Relaxed structures: Zr8Bi

One point defect at a time was put into Zr8Bi: Zr vacancy (next to 1 Bi and 11 Zr); Bi interstitial. The perfect cell has 27 atoms. Its lattice was held, and the atoms relaxed.

Zr8Bi (I4/mmm), relaxed in PBEsol:
{"group": "I4/mmm", "cell": {"a": 9.789, "c": 4.202}, "sites": [["Bi", "2a", 0, 0, 0], ["Zr", "8h", 0.1688, 0.1688, 0.5], ["Zr", "8i", 0, 0.3347, 0]]}

A neutral Zr vacancy (next to 1 Bi and 11 Zr) in Zr8Bi (I4/mmm), 27-atom cell, relaxed in r2SCAN:
{"group": "Imm2", "cell": {"a": 9.92, "b": 12.817, "c": 9.92}, "sites": [["Bi", "2a", 0, 0, 0.0019], ["Bi", "4d", 0, 0.3295, 0.996], ["Zr", "2a", 0, 0, 0.3324], ["Zr", "4c", 0.1556, 0.5, 0.171], ["Zr", "4c", 0.1617, 0.5, 0.4946], ["Zr", "4c", 0.1694, 0.5, 0.8326], ["Zr", "4d", 0, 0.3259, 0.3361], ["Zr", "4d", 0, 0.3353, 0.6643], ["Zr", "8e", 0.1645, 0.1636, 0.5057], ["Zr", "8e", 0.1686, 0.1622, 0.8283], ["Zr", "8e", 0.1708, 0.1672, 0.1688]]}

A neutral Zr vacancy (next to 1 Bi and 11 Zr) in Zr8Bi (I4/mmm), 27-atom cell, relaxed in PBEsol:
{"group": "Imm2", "cell": {"a": 9.789, "b": 12.605, "c": 9.789}, "sites": [["Bi", "2a", 0, 0, 0.0023], ["Bi", "4d", 0, 0.3296, 0.9961], ["Zr", "2a", 0, 0, 0.3321], ["Zr", "4c", 0.1562, 0.5, 0.1712], ["Zr", "4c", 0.1633, 0.5, 0.4944], ["Zr", "4c", 0.1699, 0.5, 0.834], ["Zr", "4d", 0, 0.325, 0.3354], ["Zr", "4d", 0, 0.3356, 0.6657], ["Zr", "8e", 0.1639, 0.1627, 0.5061], ["Zr", "8e", 0.1668, 0.1613, 0.828], ["Zr", "8e", 0.1707, 0.1676, 0.1675]]}

A neutral Bi interstitial in Zr8Bi (I4/mmm), 27-atom cell, relaxed in r2SCAN:
28
Lattice="4.9599 4.9599 6.4087 -4.9599 4.9599 6.4087 4.9599 -4.9599 6.4087" pbc="T T T"
Zr 3.129 0.189 4.34
Zr 3.219 3.257 4.406
Zr 1.492 -1.474 6.266
Bi 0.948 2.999 6.392
Zr 4.648 -1.645 6.522
Zr 2.58 0.908 7.053
Zr -3.155 3.375 8.34
Zr 3.136 3.375 8.526
Zr 3.108 6.567 8.586
Zr -0.027 6.626 8.659
Zr -0.177 3.576 8.899
Zr 3.258 -0.328 9.199
Zr 5.151 -1.911 10.129
Zr 5.166 1.731 10.273
Zr -1.617 1.712 10.504
Bi 4.889 4.899 10.46
Zr 1.588 1.669 10.748
Zr 1.554 4.809 10.923
Zr 1.541 8.026 10.936
Zr 3.502 -0.104 12.483
Zr 6.594 0.708 12.629
Zr 3.485 3.049 12.628
Bi 9.789 0.033 12.805
Zr 3.419 6.44 12.832
Zr 0.188 6.52 13.002
Zr 1.839 1.548 14.619
Zr 1.838 4.722 14.754
Bi 4.989 4.797 15.07

A neutral Bi interstitial in Zr8Bi (I4/mmm), 27-atom cell, relaxed in PBEsol:
28
Lattice="4.8943 4.8943 6.3026 -4.8943 4.8943 6.3026 4.8943 -4.8943 6.3026" pbc="T T T"
Zr 3.086 0.192 4.27
Zr 3.187 3.198 4.342
Zr 1.463 -1.438 6.15
Bi 0.921 2.94 6.283
Zr 4.621 -1.628 6.422
Zr 2.565 0.893 6.934
Zr -3.129 3.33 8.201
Zr 3.074 3.353 8.378
Zr 3.071 6.473 8.418
Zr -0.023 6.538 8.497
Zr -0.194 3.537 8.758
Zr 3.2 -0.337 9.061
Zr 5.096 -1.896 9.934
Zr 5.064 1.725 10.092
Bi 4.829 4.856 10.283
Zr -1.575 1.688 10.362
Zr 1.562 1.649 10.571
Zr 1.54 4.757 10.73
Zr 1.52 7.901 10.762
Zr 3.451 -0.106 12.267
Zr 6.498 0.697 12.394
Zr 3.433 3.03 12.42
Bi 9.662 0.023 12.592
Zr 3.372 6.318 12.633
Zr 0.193 6.445 12.815
Zr 1.821 1.511 14.367
Zr 1.826 4.678 14.546
Bi 4.932 4.739 14.831
